Relaxed structures: Ir3Au

Biaxial strain was applied to Ir3Au in the (0001) plane. Positive strain is tensile. Indices refer to the conventional cell of the ordered crystal (R-3m). On the cubic axes of the simpler crystal in which Ir and Au aren't told apart, (0001) is of the type {111}. The atoms and the rest of the lattice relaxed, so that the only stress is the imposed one.

Ir3Au (R-3m), relaxed in HSE06 (our DFT code):
{"group": "R-3m", "cell": {"a": 2.747, "c": 27.135}, "sites": [["Au", "3b", 0, 0, 0.5], ["Ir", "3a", 0, 0, 0], ["Ir", "6c", 0, 0, 0.2547]]}

Ir3Au (R-3m), relaxed in LDA (SIESTA):
{"group": "R-3m", "cell": {"a": 2.729, "c": 26.981}, "sites": [["Au", "3b", 0, 0, 0.5], ["Ir", "3a", 0, 0, 0], ["Ir", "6c", 0, 0, 0.2542]]}

Ir3Au (R-3m), -1% biaxial strain in the (0001) plane, relaxed in r2SCAN (our DFT code):
{"group": "R-3m", "cell": {"a": 2.729, "c": 27.487}, "sites": [["Au", "3b", 0, 0, 0.5], ["Ir", "3a", 0, 0, 0], ["Ir", "6c", 0, 0, 0.2546]]}

Ir3Au (R-3m), -1% biaxial strain in the (0001) plane, relaxed in PBEsol (our DFT code):
{"group": "R-3m", "cell": {"a": 2.718, "c": 27.308}, "sites": [["Au", "3b", 0, 0, 0.5], ["Ir", "3a", 0, 0, 0], ["Ir", "6c", 0, 0, 0.2542]]}

Ir3Au (R-3m), +1% biaxial strain in the (0001) plane, relaxed in r2SCAN (our DFT code):
{"group": "R-3m", "cell": {"a": 2.785, "c": 27.074}, "sites": [["Au", "3b", 0, 0, 0.5], ["Ir", "3a", 0, 0, 0], ["Ir", "6c", 0, 0, 0.2543]]}

Ir3Au (R-3m), +1% biaxial strain in the (0001) plane, relaxed in PBEsol (our DFT code):
{"group": "R-3m", "cell": {"a": 2.772, "c": 26.911}, "sites": [["Au", "3b", 0, 0, 0.5], ["Ir", "3a", 0, 0, 0], ["Ir", "6c", 0, 0, 0.2539]]}

Ir3Au (R-3m), +2% biaxial strain in the (0001) plane, relaxed in r2SCAN (our DFT code):
{"group": "R-3m", "cell": {"a": 2.812, "c": 26.879}, "sites": [["Au", "3b", 0, 0, 0.5], ["Ir", "3a", 0, 0, 0], ["Ir", "6c", 0, 0, 0.2541]]}

Ir3Au (R-3m), +2% biaxial strain in the (0001) plane, relaxed in PBEsol (our DFT code):
{"group": "R-3m", "cell": {"a": 2.8, "c": 26.721}, "sites": [["Au", "3b", 0, 0, 0.5], ["Ir", "3a", 0, 0, 0], ["Ir", "6c", 0, 0, 0.2538]]}

Ir3Au (R-3m), +2% biaxial strain in the (0001) plane, relaxed in HSE06 (our DFT code):
{"group": "R-3m", "cell": {"a": 2.802, "c": 26.753}, "sites": [["Au", "3b", 0, 0, 0.5], ["Ir", "3a", 0, 0, 0], ["Ir", "6c", 0, 0, 0.2545]]}

Ir3Au (R-3m), +2% biaxial strain in the (0001) plane, relaxed in LDA (SIESTA):
{"group": "R-3m", "cell": {"a": 2.783, "c": 26.608}, "sites": [["Au", "3b", 0, 0, 0.5], ["Ir", "3a", 0, 0, 0], ["Ir", "6c", 0, 0, 0.254]]}

Ir3Au (R-3m), +2% biaxial strain in the (0001) plane, other dimensions held, relaxed in r2SCAN (our DFT code):
{"group": "R-3m", "cell": {"a": 2.812, "c": 27.276}, "sites": [["Au", "3b", 0, 0, 0.5], ["Ir", "3a", 0, 0, 0], ["Ir", "6c", 0, 0, 0.2547]]}

Ir3Au (R-3m), +2% biaxial strain in the (0001) plane, other dimensions held, relaxed in PBEsol (our DFT code):
{"group": "R-3m", "cell": {"a": 2.8, "c": 27.106}, "sites": [["Au", "3b", 0, 0, 0.5], ["Ir", "3a", 0, 0, 0], ["Ir", "6c", 0, 0, 0.2543]]}
